Relaxed structures: Pb3HgMgTe5

A uniaxial stress strained Pb3HgMgTe5 along [0001]. Positive strain is tensile. The atoms and the rest of the lattice relaxed, so that the only stress is the imposed one.

Pb3HgMgTe5 (R3m), unstable to distortion according to a learned potential, relaxed in PBE (VASP):
{"group": "R3m", "cell": {"a": 4.509, "c": 55.204}, "sites": [["Hg", "3a", 0, 0, 0.6987], ["Mg", "3a", 0, 0, 0.9008], ["Pb", "3a", 0, 0, 0.0983], ["Pb", "3a", 0, 0, 0.2994], ["Pb", "3a", 0, 0, 0.5022], ["Te", "3a", 0, 0, 0.0013], ["Te", "3a", 0, 0, 0.2057], ["Te", "3a", 0, 0, 0.3965], ["Te", "3a", 0, 0, 0.5963], ["Te", "3a", 0, 0, 0.8008]]}

Pb3HgMgTe5 (R3m), unstable to distortion according to a learned potential, relaxed in TPSS (VASP):
{"group": "R3m", "cell": {"a": 4.488, "c": 55.079}, "sites": [["Hg", "3a", 0, 0, 0.3013], ["Mg", "3a", 0, 0, 0.0991], ["Pb", "3a", 0, 0, 0.4978], ["Pb", "3a", 0, 0, 0.7005], ["Pb", "3a", 0, 0, 0.9018], ["Te", "3a", 0, 0, 0.1994], ["Te", "3a", 0, 0, 0.4036], ["Te", "3a", 0, 0, 0.6038], ["Te", "3a", 0, 0, 0.7943], ["Te", "3a", 0, 0, 0.9985]]}

Pb3HgMgTe5 (R3m), +0.8% uniaxial strain along [0001], relaxed in PBE (VASP):
{"group": "R3m", "cell": {"a": 4.496, "c": 55.645}, "sites": [["Hg", "3a", 0, 0, 0.6987], ["Mg", "3a", 0, 0, 0.9007], ["Pb", "3a", 0, 0, 0.0983], ["Pb", "3a", 0, 0, 0.2993], ["Pb", "3a", 0, 0, 0.5023], ["Te", "3a", 0, 0, 0.0013], ["Te", "3a", 0, 0, 0.2057], ["Te", "3a", 0, 0, 0.3966], ["Te", "3a", 0, 0, 0.5963], ["Te", "3a", 0, 0, 0.8008]]}

Pb3HgMgTe5 (R3m), +1.6% uniaxial strain along [0001], relaxed in PBE (VASP):
{"group": "R3m", "cell": {"a": 4.484, "c": 56.086}, "sites": [["Hg", "3a", 0, 0, 0.6987], ["Mg", "3a", 0, 0, 0.9007], ["Pb", "3a", 0, 0, 0.0983], ["Pb", "3a", 0, 0, 0.2993], ["Pb", "3a", 0, 0, 0.5023], ["Te", "3a", 0, 0, 0.0013], ["Te", "3a", 0, 0, 0.2058], ["Te", "3a", 0, 0, 0.3966], ["Te", "3a", 0, 0, 0.5963], ["Te", "3a", 0, 0, 0.8008]]}

Pb3HgMgTe5 (R3m), +2.4% uniaxial strain along [0001], relaxed in PBE (VASP):
{"group": "R3m", "cell": {"a": 4.473, "c": 56.528}, "sites": [["Hg", "3a", 0, 0, 0.3014], ["Mg", "3a", 0, 0, 0.0994], ["Pb", "3a", 0, 0, 0.4978], ["Pb", "3a", 0, 0, 0.7008], ["Pb", "3a", 0, 0, 0.9017], ["Te", "3a", 0, 0, 0.1991], ["Te", "3a", 0, 0, 0.4037], ["Te", "3a", 0, 0, 0.6034], ["Te", "3a", 0, 0, 0.7942], ["Te", "3a", 0, 0, 0.9987]]}

Pb3HgMgTe5 (R3m), +2.4% uniaxial strain along [0001], relaxed in TPSS (VASP):
{"group": "R3m", "cell": {"a": 4.45, "c": 56.402}, "sites": [["Hg", "3a", 0, 0, 0.6987], ["Mg", "3a", 0, 0, 0.9008], ["Pb", "3a", 0, 0, 0.0983], ["Pb", "3a", 0, 0, 0.2994], ["Pb", "3a", 0, 0, 0.5023], ["Te", "3a", 0, 0, 0.0015], ["Te", "3a", 0, 0, 0.2057], ["Te", "3a", 0, 0, 0.3963], ["Te", "3a", 0, 0, 0.5963], ["Te", "3a", 0, 0, 0.8007]]}

Pb3HgMgTe5 (R3m), +2.4% uniaxial strain along [0001], other dimensions held, relaxed in PBE (VASP):
{"group": "R3m", "cell": {"a": 4.509, "c": 56.528}, "sites": [["Hg", "3a", 0, 0, 0.6983], ["Mg", "3a", 0, 0, 0.9004], ["Pb", "3a", 0, 0, 0.0982], ["Pb", "3a", 0, 0, 0.2991], ["Pb", "3a", 0, 0, 0.502], ["Te", "3a", 0, 0, 0.0015], ["Te", "3a", 0, 0, 0.206], ["Te", "3a", 0, 0, 0.3968], ["Te", "3a", 0, 0, 0.5966], ["Te", "3a", 0, 0, 0.8011]]}
